HfTi2Se6 (P-31m)

The starting structure is a calculated one from the Alexandria database (agm005755418).

The geometry is from r2SCAN+D3(BJ) (our DFT code, 500 eV cutoff) under symmetry constraints. Single-point runs followed with GAM (VASP) and vdW-DF3-opt1 (Quantum ESPRESSO). Values from rVV10 (our DFT code) follow a separate relaxation.

Computing times, on virtual CPUs of a shared AMD EPYC server
Method | k-points | One run
r2SCAN+D3(BJ) (our DFT code) | 6×6×6 | 81 s on 1 CPU
r2SCAN+D3(BJ) (GPAW) | 6×6×6 | not given
rVV10 (our DFT code) | 6×6×6 | 45 s on 1 CPU
GAM (VASP) | 6×6×6 | not given
vdW-DF3-opt1 (Quantum ESPRESSO) | 6×6×6 | not given
r2SCAN+rVV10 (our DFT code) | 6×6×6 | 44 s on 2 CPUs
HSE06+D3(BJ) (our DFT code) | 6×6×6 | 2.7 min on 8 CPUs
One run is the wall time to compute the 9-atom cell from scratch, at fixed geometry with those k-points, plus any analysis of its bands, orbitals and charges, which differs between methods.

GAM is a nonseparable gradient functional of the Minnesota family, made for molecules, including those with transition metals. The density of states is a broadened average over interpolated bands, and can be 20% or more from the value at the Fermi level itself.

The crystal is trigonal (P-31m). Its primitive cell in JSON:
{"lattice_angstrom": [[6.2614, 0.0, 0.0], [-3.1307, 5.4225, 0.0], [0.0, 0.0, 6.0968]], "species": ["Ti", "Ti", "Se", "Se", "Se", "Se", "Se", "Se", "Hf"], "fractional": [[0.3333, 0.6667, 0.0], [0.6667, 0.3333, 0.0], [0.3436, 0.0, 0.2511], [0.6564, 0.0, 0.7489], [0.0, 0.3436, 0.2511], [0.0, 0.6564, 0.7489], [0.6564, 0.6564, 0.2511], [0.3436, 0.3436, 0.7489], [0.0, 0.0, 0.0]]}

Formation energy (eV/atom): r2SCAN+D3(BJ) gives −1.372, rVV10 gives −1.135
Volume per atom (Å³): r2SCAN+D3(BJ) gives 23.00, rVV10 gives 23.59
Bulk modulus (GPa): rVV10 gives 37
Density of states at E_F (states/eV per atom): r2SCAN+D3(BJ) gives 0.13, rVV10 gives 0.27, GAM gives 0.26, vdW-DF3-opt1 gives 0.26
Shear modulus (GPa): rVV10 gives 23
Highest phonon at Γ (cm⁻¹): rVV10 gives 257

It has no band gap in r2SCAN+D3(BJ), and the states at the Fermi level are mainly Ti d and Se p.

At 0 K, rVV10 finds no imaginary vibration at the zone centre.